Orthorhombic CaTiF5 from first principles

CaTiF5 was built from CaCrF5 (Immm) by replacing Cr by Ti.

We optimised the atoms and lattice with plane-wave r2SCAN in VASP, keeping the symmetry. We then ran the hybrid HSE06 (VASP) on the result. For comparison we relaxed it with PBEsol (Quantum ESPRESSO).

Computing times, on virtual CPUs of a shared Intel Xeon server
Method | k-points | One run
r2SCAN (VASP) | 6×6×5 | not given
PBEsol (Quantum ESPRESSO) | 6×6×5 | 3.4 min on 16 CPUs
HSE06 (VASP) | 4×4×3 | not given
One run is the wall time to compute the 14-atom cell from scratch, at fixed geometry with those k-points, plus any analysis of its bands, orbitals and charges, which differs between methods.

Bulk CaTiF5 was computed with one antiparallel order, which can lower its symmetry. At its relaxed geometry under PBEsol, the parallel order ends about 65 meV per magnetic atom lower, so the moment, gap and stability given are not the ground state's. That test may not hold for r2SCAN, which finds much larger moments.

Property | r2SCAN | HSE06 | PBEsol
Band gap (eV) | 1.00 | 3.38 | 0.11
Formation energy (eV/atom) | −3.884 | n/a | −3.563
Volume per atom (Å³) | 15.42 | n/a | 15.18

In r2SCAN the gap is nearly direct; the valence edge is mainly Ti d; the conduction edge is mainly Ti d. PBEsol+DMFT in the program w2dynamics has no result, as its self-consistent loop didn't settle.

At 0 K, the machine-learned potential SevenNet-0 finds almost no stiffness against one strain.

The crystal is orthorhombic (Immm). Its 14-atom cell in fractional coordinates:
a, b, c = 5.651, 5.651, 7.719 Å; α, β, γ = 70.9°, 109.1°, 86.15°
F 0.25 0.75 0.75
F 0.6518 0.3482 0.8481
F 0.8482 0.1518 0.6519
F 0.7312 0.7312 0
F 0.2688 0.2688 0
F 0.75 0.25 0.25
F 0.1518 0.8482 0.3481
F 0.3482 0.6518 0.1519
F 0.2312 0.2312 0.5
F 0.7688 0.7688 0.5
Ca 0 0 0
Ca 0.5 0.5 0.5
Ti 0.5 0.5 0
Ti 0 0 0.5

Ca has 6 F at 2.22 to 2.36 Å; Ti has 6 F at 1.91 to 2.02 Å.